Relaxed structures: In2AsSb

Films of In2AsSb with (11-20) faces were cut to different thicknesses. Each has the bulk's composition, and bare surfaces. The in-plane lattice was held at the bulk's, and all atoms relaxed.

The (11-20) surface of In2AsSb (P3m1), 4.4 Å film, relaxed in r2SCAN (VASP):
8
Lattice="7.3619 0 0 0 7.7433 0 0 0 15.2249" pbc="T T F"
Sb 2.54 6.553 6.067
As 6.201 1.195 6.39
In 7.357 6.75 7.24
In 3.779 0.988 7.329
In 3.779 4.859 7.896
In 7.357 2.879 7.984
As 6.201 5.067 8.835
Sb 2.54 2.682 9.158

The (11-20) surface of In2AsSb (P3m1), 4.4 Å film, relaxed in PBEsol (GPAW):
8
Lattice="7.3077 0 0 0 7.6794 0 0 0 15.2249" pbc="T T F"
Sb 2.518 6.515 6.072
As 6.154 1.171 6.366
In 3.753 0.99 7.342
In 7.305 6.683 7.26
In 3.753 4.83 7.883
In 7.305 2.843 7.965
As 6.154 5.011 8.859
Sb 2.518 2.675 9.153

The (11-20) surface of In2AsSb (P3m1), 6.7 Å film, relaxed in r2SCAN (VASP):
12
Lattice="7.3619 0 0 0 7.7433 0 0 0 17.4498" pbc="T T F"
Sb 2.644 6.226 6.135
As 6.318 1.422 6.369
In 3.816 0.905 6.878
In 0.028 6.85 6.961
In 6.988 2.514 8.725
Sb 2.534 2.634 8.725
As 6.243 5.174 8.725
In 3.531 5.333 8.725
In 0.028 6.85 10.488
In 3.816 0.905 10.572
As 6.318 1.422 11.081
Sb 2.644 6.226 11.315

The (11-20) surface of In2AsSb (P3m1), 8.9 Å film, relaxed in r2SCAN (VASP):
16
Lattice="7.3619 0 0 0 7.7433 0 0 0 19.6747" pbc="T T F"
Sb 2.644 6.297 6.033
As 6.331 1.365 6.443
In 3.844 0.867 7.02
In 0.1 6.84 7.092
In 3.587 5.263 8.51
In 7.054 2.559 8.691
As 6.261 5.155 8.736
Sb 2.571 2.627 8.793
As 6.261 1.283 10.939
Sb 2.571 6.499 10.881
In 7.054 6.43 10.984
In 3.587 1.391 11.165
In 0.1 2.969 12.583
In 3.844 4.739 12.655
As 6.331 5.237 13.231
Sb 2.644 2.425 13.642
